Relaxed structures: CsTe2Se6

In CsTe2Se6, every Cs atom was replaced by K or Rb. Each began in the structure of CsTe2Se6, and the atoms and the lattice relaxed within its symmetry.

CsTe2Se6 (R-3m), unstable to distortion according to a learned potential, relaxed in r2SCAN (our DFT code):
{"group": "R-3m", "cell": {"a": 9.587, "c": 24.291}, "sites": [["Cs", "6c", 0, 0, 0.1461], ["Se", "18h", 0.0527, 0.5263, 0.1092], ["Se", "18h", 0.0566, 0.5283, 0.6486], ["Te", "3b", 0, 0, 0.5], ["Te", "9e", 0, 0.5, 0]]}

CsTe2Se6 (R-3m), unstable to distortion according to a learned potential, relaxed in LDA (CP2K):
{"group": "R-3m", "cell": {"a": 9.381, "c": 23.907}, "sites": [["Cs", "6c", 0, 0, 0.1411], ["Se", "18h", 0.04, 0.52, 0.1114], ["Se", "18h", 0.0504, 0.5252, 0.6472], ["Te", "3b", 0, 0, 0.5], ["Te", "9e", 0, 0.5, 0]]}

KTe2Se6 (R-3m), unstable to distortion according to a learned potential, relaxed in PBEsol (our DFT code):
{"group": "R-3m", "cell": {"a": 9.351, "c": 23.748}, "sites": [["K", "6c", 0, 0, 0.1452], ["Se", "18h", 0.0365, 0.5183, 0.1122], ["Se", "18h", 0.0517, 0.5259, 0.6464], ["Te", "3b", 0, 0, 0.5], ["Te", "9e", 0, 0.5, 0]]}

KTe2Se6 (R-3m), unstable to distortion according to a learned potential, relaxed in LDA (CP2K):
{"group": "R-3m", "cell": {"a": 9.337, "c": 23.016}, "sites": [["K", "6c", 0, 0, 0.1411], ["Se", "18h", 0.0226, 0.5113, 0.1164], ["Se", "18h", 0.0536, 0.5268, 0.6449], ["Te", "3b", 0, 0, 0.5], ["Te", "9e", 0, 0.5, 0]]}

RbTe2Se6 (R-3m), unstable to distortion according to a learned potential, relaxed in PBEsol (our DFT code):
{"group": "R-3m", "cell": {"a": 9.384, "c": 23.931}, "sites": [["Rb", "6c", 0, 0, 0.1433], ["Se", "18h", 0.0419, 0.5209, 0.1111], ["Se", "18h", 0.0502, 0.5251, 0.6473], ["Te", "3b", 0, 0, 0.5], ["Te", "9e", 0, 0.5, 0]]}

RbTe2Se6 (R-3m), unstable to distortion according to a learned potential, relaxed in LDA (CP2K):
{"group": "R-3m", "cell": {"a": 9.346, "c": 23.599}, "sites": [["Rb", "6c", 0, 0, 0.1415], ["Se", "18h", 0.0328, 0.5164, 0.1131], ["Se", "18h", 0.0527, 0.5263, 0.6459], ["Te", "3b", 0, 0, 0.5], ["Te", "9e", 0, 0.5, 0]]}
